Computed properties of Sb3Se3O (P63/m)

This crystal was built from Bi3Se3O (P63/m) by replacing Bi by Sb.

Method
r2SCAN: meta-GGA DFT (VASP), gave the structure
PBEsol: plane-wave DFT (VASP), relaxed for itself
SevenNet-0: machine-learned potential, relaxed for itself

Computing times, on virtual CPUs of a shared Intel Xeon server
Method | k-points | One run
r2SCAN (VASP) | 5×5×6 | not given
r2SCAN (GPAW) | 5×5×6 | 26 min on 8 CPUs
PBEsol (VASP) | 5×5×6 | not given
TPSS (VASP) | 5×5×6 | not given
OFR2 (VASP) | 5×5×6 | not given
SevenNet-0 | n/a | under 1 s on 1 CPU
One run is the wall time to compute the 14-atom cell from scratch, at fixed geometry with those k-points, plus any analysis of its bands, orbitals and charges, which differs between methods.

The density of states is a broadened average over interpolated bands, and can be 20% or more from the value at the Fermi level itself.

Structure
The crystal is hexagonal (P63/m). Its primitive cell in POSCAR format:
Sb3Se3O
1.0
8.483 0 0
-4.2415 7.3465 0
0 0 5.9661
O Se Sb
2 6 6
Direct
0.3333 0.6667 0.25
0.6667 0.3333 0.75
0.3831 0.3148 0.25
0.6169 0.6852 0.75
0.0682 0.3831 0.75
0.9318 0.6169 0.25
0.6852 0.0682 0.25
0.3148 0.9318 0.75
0.0991 0.4038 0.25
0.9009 0.5962 0.75
0.6953 0.0991 0.75
0.3047 0.9009 0.25
0.5962 0.6953 0.25
0.4038 0.3047 0.75

Properties
Method | Formation energy (eV/atom) | Volume per atom (Å³) | Density of states within 0.4 eV of E_F (states/eV per atom)
r2SCAN | −0.419 | 26.56 | 0.26
PBEsol | −0.431 | 25.64 | 0.30
SevenNet-0 | −0.386 | 26.62 | n/a

It has no band gap in r2SCAN. With 6×6×8 k-points in place of 5×5×6, r2SCAN gives a density of states within 0.4 eV of E_F of 0.22 states/eV per atom.

Stability
At 0 K, SevenNet-0 finds it unstable, with imaginary vibration at the zone centre (down to 57i cm⁻¹).